Relaxed structures: GaP

Films of GaP with (11-20) faces were cut to different thicknesses. Each has the bulk's composition, and bare surfaces. The in-plane lattice was held at the bulk's, and all atoms relaxed.

The (11-20) surface of GaP (P63mc), 11.6 Å film, relaxed in PBE:
24
Lattice="6.3957 0 0 0 6.7231 0 0 0 22.704" pbc="T T F"
P 4.004 1.217 6.327
P 0.806 5.506 6.327
Ga 6.196 0.781 6.935
Ga 2.998 5.942 6.935
Ga 3.257 2.211 8.362
P 0.853 2.255 8.44
Ga 0.059 4.512 8.362
P 4.05 4.468 8.44
Ga 0.05 1.127 10.407
P 4.047 1.124 10.356
P 0.849 5.599 10.356
Ga 3.248 5.596 10.407
P 0.849 2.238 12.348
Ga 3.248 2.234 12.297
Ga 0.05 4.489 12.297
P 4.047 4.486 12.348
P 4.05 1.106 14.264
Ga 0.059 1.15 14.342
P 0.853 5.617 14.264
Ga 3.257 5.573 14.342
Ga 2.998 2.581 15.769
Ga 6.196 4.142 15.769
P 0.806 2.144 16.377
P 4.004 4.579 16.377
